Relaxed structures: MgCdZn2Se4

Films of MgCdZn2Se4 with (010) faces were cut to different thicknesses. Each has the bulk's composition, and bare surfaces. Indices refer to the conventional cell of the ordered crystal (Cm). The in-plane lattice was held at the bulk's, and all atoms relaxed.

MgCdZn2Se4 (Cm), relaxed in HSE06:
{"group": "Cm", "cell": {"a": 13.752, "b": 4.142, "c": 7.22, "beta": 99.83}, "sites": [["Cd", "2a", 0.4995, 0.5, 0.9982], ["Mg", "2a", 0.2526, 0.5, 0.2552], ["Se", "2a", 0.1842, 0.5, 0.569], ["Se", "2a", 0.1949, 0, 0.0567], ["Se", "2a", 0.4287, 0, 0.793], ["Se", "2a", 0.4424, 0.5, 0.3298], ["Zn", "2a", 0.0015, 0.5, 0.5038], ["Zn", "2a", 0.2461, 0, 0.7443]]}

MgCdZn2Se4 (Cm), relaxed in PBEsol:
{"group": "Cm", "cell": {"a": 13.616, "b": 4.1, "c": 7.163, "beta": 99.78}, "sites": [["Cd", "2a", 0.4991, 0.5, 0.9981], ["Mg", "2a", 0.2526, 0.5, 0.2555], ["Se", "2a", 0.184, 0.5, 0.571], ["Se", "2a", 0.1946, 0, 0.054], ["Se", "2a", 0.4281, 0, 0.792], ["Se", "2a", 0.4439, 0.5, 0.3313], ["Zn", "2a", 0.0019, 0.5, 0.5047], ["Zn", "2a", 0.2459, 0, 0.7435]]}

The (010) surface of MgCdZn2Se4 (Cm), 4.1 Å film, relaxed in HSE06:
16
Lattice="7.2201 -0.005 0 -2.3399 13.5517 0 0 0 15.0501" pbc="T T F"
Se 1.14 5.833 6.175
Se -1.386 9.353 6.287
Se 3.505 2.291 6.406
Se 3.353 12.484 6.407
Cd -1.019 6.923 7.103
Mg 1.487 3.574 7.223
Zn 3.823 10.253 7.216
Zn 3.787 0.091 7.331
Zn 2.617 6.867 7.719
Zn 4.993 3.478 7.834
Mg 0.317 10.35 7.827
Cd 0.151 0.148 7.947
Se 4.523 5.708 8.643
Se 2.335 9.067 8.644
Se -0.216 2.577 8.763
Se -0.03 12.609 8.875

The (010) surface of MgCdZn2Se4 (Cm), 4.1 Å film, relaxed in PBEsol:
16
Lattice="7.163 0.0001 0 -2.312 13.4186 0 0 0 15.0501" pbc="T T F"
Se 1.129 5.798 6.167
Se -1.381 9.26 6.277
Se 3.498 2.26 6.379
Se 3.32 12.348 6.408
Cd -1.017 6.857 7.126
Zn 3.804 10.148 7.243
Zn 3.754 0.095 7.344
Mg 1.503 3.554 7.254
Zn 2.598 6.804 7.706
Zn 4.96 3.439 7.807
Mg 0.347 10.264 7.796
Cd 0.139 0.148 7.924
Se 4.476 5.639 8.643
Se 2.342 8.969 8.672
Se -0.225 2.55 8.773
Se -0.027 12.507 8.883

The (010) surface of MgCdZn2Se4 (Cm), 4.1 Å film, relaxed in r2SCAN:
16
Lattice="7.1993 -0.0003 0 -2.3245 13.4973 0 0 0 15.0501" pbc="T T F"
Se 1.145 5.82 6.167
Se -1.384 9.323 6.293
Se 3.503 2.274 6.409
Se 3.337 12.425 6.409
Cd -1.013 6.896 7.115
Mg 1.497 3.571 7.233
Zn 3.817 10.213 7.226
Zn 3.779 0.092 7.344
Zn 2.617 6.84 7.706
Zn 4.979 3.464 7.824
Mg 0.335 10.32 7.817
Cd 0.149 0.147 7.935
Se 4.499 5.676 8.641
Se 2.34 9.023 8.641
Se -0.222 2.574 8.757
Se -0.017 12.569 8.883

The (010) surface of MgCdZn2Se4 (Cm), 6.2 Å film, relaxed in HSE06:
24
Lattice="7.2201 -0.005 0 -2.3399 13.5517 0 0 0 17.1002" pbc="T T F"
Se -1.295 9.429 6.341
Se 3.545 12.584 6.286
Se 3.699 2.451 6.399
Se 1.325 5.964 6.364
Mg 1.447 3.5 6.808
Cd -1.031 6.912 6.817
Zn 3.851 0.119 6.907
Zn 3.776 10.284 6.934
Se -0.141 2.548 8.55
Zn 4.651 3.217 8.55
Se 4.606 5.724 8.55
Zn 2.274 6.623 8.55
Se 2.331 9.169 8.55
Mg -0.116 10.091 8.55
Se 0.03 12.668 8.55
Cd 4.682 13.427 8.55
Zn 3.851 0.119 10.194
Zn 3.776 10.284 10.166
Mg 1.447 3.5 10.292
Cd -1.031 6.912 10.283
Se 3.699 2.451 10.701
Se 1.325 5.964 10.736
Se -1.295 9.429 10.759
Se 3.545 12.584 10.814

The (010) surface of MgCdZn2Se4 (Cm), 6.2 Å film, relaxed in PBEsol:
24
Lattice="7.163 0.0001 0 -2.312 13.4186 0 0 0 17.1002" pbc="T T F"
Se -1.291 9.339 6.332
Se 3.526 12.459 6.294
Se 3.705 2.428 6.399
Se 1.33 5.937 6.368
Mg 1.448 3.471 6.83
Cd -1.013 6.852 6.877
Zn 3.838 0.126 6.957
Zn 3.76 10.191 6.988
Se -0.16 2.517 8.55
Zn 4.598 3.169 8.55
Se 4.551 5.649 8.55
Zn 2.245 6.546 8.55
Se 2.315 9.061 8.55
Mg -0.128 9.981 8.55
Se 0.024 12.554 8.55
Cd 4.629 13.291 8.55
Zn 3.838 0.126 10.143
Zn 3.76 10.191 10.112
Cd -1.013 6.852 10.223
Mg 1.448 3.471 10.271
Se 3.705 2.428 10.701
Se 1.33 5.937 10.732
Se -1.291 9.339 10.768
Se 3.526 12.459 10.806

The (010) surface of MgCdZn2Se4 (Cm), 6.2 Å film, relaxed in r2SCAN:
24
Lattice="7.1993 -0.0003 0 -2.3245 13.4973 0 0 0 17.1002" pbc="T T F"
Se -1.292 9.401 6.346
Se 3.531 12.528 6.286
Se 3.701 2.438 6.404
Se 1.334 5.951 6.368
Mg 1.447 3.486 6.807
Cd -1.022 6.889 6.843
Zn 3.851 0.125 6.933
Zn 3.778 10.25 6.964
Se -0.144 2.544 8.55
Zn 4.634 3.197 8.55
Se 4.582 5.688 8.55
Zn 2.266 6.59 8.55
Se 2.333 9.124 8.55
Mg -0.105 10.056 8.55
Se 0.036 12.628 8.55
Cd 4.66 13.374 8.55
Zn 3.778 10.25 10.136
Zn 3.851 0.125 10.167
Mg 1.447 3.486 10.293
Cd -1.022 6.889 10.258
Se 3.701 2.438 10.696
Se 1.334 5.951 10.733
Se -1.292 9.401 10.754
Se 3.531 12.528 10.814

The (010) surface of MgCdZn2Se4 (Cm), 8.2 Å film, relaxed in HSE06:
32
Lattice="7.2201 -0.005 0 -2.3399 13.5517 0 0 0 19.1502" pbc="T T F"
Se 3.502 12.575 6.245
Se 1.34 5.971 6.281
Se -1.29 9.433 6.253
Se 3.681 2.428 6.402
Cd -0.971 6.95 6.885
Zn 3.868 0.127 7.043
Mg 1.506 3.566 6.978
Zn 3.834 10.313 6.997
Zn 4.714 3.267 8.439
Zn 2.372 6.719 8.353
Mg -0.035 10.125 8.358
Cd 4.754 13.465 8.372
Se -0.125 2.566 8.633
Se 4.653 5.758 8.563
Se 2.396 9.209 8.595
Se 0.062 12.682 8.677
Se 1.232 5.906 10.473
Se -1.295 9.342 10.518
Se 3.566 2.433 10.555
Se 3.483 12.534 10.587
Zn 3.544 10.042 10.711
Mg 1.135 3.349 10.792
Cd 5.924 6.69 10.779
Zn 1.202 13.494 10.797
Zn 2.698 6.903 12.107
Zn 5.004 3.537 12.154
Mg 0.336 10.341 12.172
Cd 0.199 0.174 12.265
Se 2.511 9.203 12.748
Se -0.12 2.657 12.897
Se 4.672 5.799 12.905
Se 0.17 12.747 12.869

The (010) surface of MgCdZn2Se4 (Cm), 8.2 Å film, relaxed in PBEsol:
32
Lattice="7.163 0.0001 0 -2.312 13.4186 0 0 0 19.1502" pbc="T T F"
Se -1.298 9.332 6.236
Se 1.343 5.943 6.296
Se 3.48 12.449 6.268
Se 3.684 2.403 6.411
Cd -0.951 6.889 6.954
Zn 3.856 0.137 7.103
Mg 1.526 3.55 7.054
Zn 3.82 10.22 7.052
Mg -0.039 10.02 8.336
Zn 4.673 3.224 8.448
Zn 2.352 6.657 8.362
Cd 4.711 13.328 8.388
Se 4.603 5.69 8.578
Se 2.387 9.115 8.618
Se -0.14 2.532 8.664
Se 0.065 12.568 8.699
Se 3.543 2.405 10.532
Se 1.221 5.859 10.451
Se -1.296 9.242 10.486
Se 3.447 12.399 10.573
Zn 3.517 9.934 10.702
Mg 1.117 3.311 10.814
Cd 5.867 6.619 10.762
Zn 1.196 13.366 10.788
Zn 2.7 6.846 12.047
Zn 4.976 3.51 12.098
Mg 0.37 10.26 12.097
Cd 0.205 0.179 12.197
Se 2.528 9.113 12.739
Se -0.142 2.623 12.914
Se 4.636 5.74 12.882
Se 0.187 12.652 12.854

The (010) surface of MgCdZn2Se4 (Cm), 8.2 Å film, relaxed in r2SCAN:
32
Lattice="7.1993 -0.0003 0 -2.3245 13.4973 0 0 0 19.1502" pbc="T T F"
Se 3.484 12.518 6.247
Se 1.351 5.96 6.288
Se -1.289 9.403 6.259
Se 3.685 2.414 6.418
Cd -0.958 6.927 6.918
Mg 1.511 3.556 6.986
Zn 3.835 10.28 7.02
Zn 3.867 0.132 7.073
Zn 2.369 6.692 8.357
Mg -0.027 10.089 8.359
Cd 4.736 13.412 8.371
Zn 4.698 3.247 8.453
Se -0.128 2.561 8.636
Se 4.632 5.726 8.571
Se 2.4 9.168 8.595
Se 0.07 12.641 8.686
Se 1.233 5.892 10.465
Se -1.29 9.309 10.514
Se 3.563 2.42 10.555
Se 3.47 12.475 10.579
Zn 3.536 9.996 10.697
Mg 1.136 3.34 10.791
Cd 5.898 6.663 10.779
Zn 1.206 13.44 10.794
Zn 4.997 3.531 12.13
Zn 2.705 6.881 12.078
Cd 0.204 0.178 12.232
Mg 0.349 10.304 12.164
Se 2.523 9.163 12.732
Se -0.127 2.654 12.891
Se 4.646 5.769 12.904
Se 0.189 12.709 12.863

The (010) surface of MgCdZn2Se4 (Cm), 10.3 Å film, relaxed in HSE06:
40
Lattice="7.2201 -0.005 0 -2.3399 13.5517 0 0 0 21.2003" pbc="T T F"
Se 3.543 12.581 6.228
Se 1.376 6.015 6.331
Se -1.259 9.47 6.3
Se 3.725 2.455 6.391
Cd -0.957 6.974 6.844
Mg 1.53 3.578 6.877
Zn 3.899 0.14 6.963
Zn 3.838 10.32 6.986
Cd 4.761 13.472 8.388
Se -0.107 2.576 8.515
Zn 4.724 3.266 8.473
Se 4.651 5.755 8.488
Zn 2.361 6.71 8.462
Mg -0.038 10.132 8.451
Se 2.392 9.21 8.576
Se 0.076 12.697 8.579
Se 3.637 2.462 10.6
Mg 1.181 3.338 10.6
Se 1.282 5.929 10.6
Cd 5.947 6.69 10.6
Se -1.294 9.361 10.6
Zn 3.544 10.079 10.6
Se 3.527 12.568 10.6
Zn 1.24 13.525 10.6
Se 2.392 9.21 12.625
Se 0.076 12.697 12.621
Se -0.107 2.576 12.685
Zn 4.724 3.266 12.727
Se 4.651 5.755 12.712
Zn 2.361 6.71 12.739
Mg -0.038 10.132 12.75
Cd 4.761 13.472 12.812
Zn 3.899 0.14 14.237
Zn 3.838 10.32 14.214
Mg 1.53 3.578 14.323
Cd -0.957 6.974 14.357
Se 3.725 2.455 14.809
Se 1.376 6.015 14.87
Se -1.259 9.47 14.9
Se 3.543 12.581 14.973

The (010) surface of MgCdZn2Se4 (Cm), 10.3 Å film, relaxed in PBEsol:
40
Lattice="7.163 0.0001 0 -2.312 13.4186 0 0 0 21.2003" pbc="T T F"
Se -1.256 9.377 6.307
Se 3.521 12.453 6.256
Se 3.733 2.433 6.411
Se 1.383 5.996 6.36
Mg 1.544 3.561 6.933
Cd -0.937 6.916 6.931
Zn 3.889 0.15 7.031
Zn 3.825 10.227 7.053
Cd 4.718 13.333 8.408
Se -0.124 2.543 8.526
Zn 4.679 3.225 8.494
Se 4.602 5.687 8.516
Zn 2.341 6.645 8.488
Mg -0.04 10.027 8.459
Se 2.385 9.113 8.604
Se 0.079 12.587 8.605
Se 3.623 2.434 10.6
Mg 1.166 3.293 10.6
Se 1.276 5.881 10.6
Cd 5.899 6.623 10.6
Se -1.295 9.265 10.6
Zn 3.516 9.981 10.6
Se 3.499 12.441 10.6
Zn 1.24 13.395 10.6
Se 2.385 9.113 12.596
Se 0.079 12.587 12.595
Se -0.124 2.543 12.674
Zn 4.679 3.225 12.706
Se 4.602 5.687 12.685
Zn 2.341 6.645 12.712
Mg -0.04 10.027 12.741
Cd 4.718 13.333 12.792
Zn 3.825 10.227 14.147
Zn 3.889 0.15 14.17
Mg 1.544 3.561 14.267
Cd -0.937 6.916 14.27
Se 3.733 2.433 14.789
Se 1.383 5.996 14.84
Se -1.256 9.377 14.894
Se 3.521 12.453 14.944

The (010) surface of MgCdZn2Se4 (Cm), 10.3 Å film, relaxed in r2SCAN:
40
Lattice="7.1993 -0.0003 0 -2.3245 13.4973 0 0 0 21.2003" pbc="T T F"
Se 3.525 12.522 6.235
Se 1.387 6.007 6.345
Se -1.257 9.441 6.313
Se 3.728 2.441 6.408
Mg 1.534 3.569 6.886
Cd -0.946 6.953 6.881
Zn 3.898 0.145 6.998
Zn 3.838 10.287 7.02
Cd 4.745 13.418 8.393
Se -0.11 2.571 8.518
Zn 4.709 3.248 8.484
Se 4.63 5.723 8.498
Zn 2.358 6.683 8.473
Mg -0.028 10.096 8.458
Se 2.398 9.169 8.588
Se 0.085 12.656 8.592
Se 3.635 2.449 10.6
Mg 1.179 3.322 10.6
Se 1.287 5.911 10.6
Cd 5.93 6.665 10.6
Se -1.288 9.329 10.6
Zn 3.54 10.037 10.6
Se 3.514 12.513 10.6
Zn 1.246 13.475 10.6
Se 2.398 9.169 12.613
Se 0.085 12.656 12.608
Se -0.11 2.571 12.683
Zn 4.709 3.248 12.716
Se 4.63 5.723 12.703
Zn 2.358 6.683 12.728
Mg -0.028 10.096 12.743
Cd 4.745 13.418 12.808
Zn 3.898 0.145 14.203
Zn 3.838 10.287 14.18
Mg 1.534 3.569 14.315
Cd -0.946 6.953 14.32
Se 3.728 2.441 14.792
Se 1.387 6.007 14.856
Se -1.257 9.441 14.887
Se 3.525 12.522 14.965
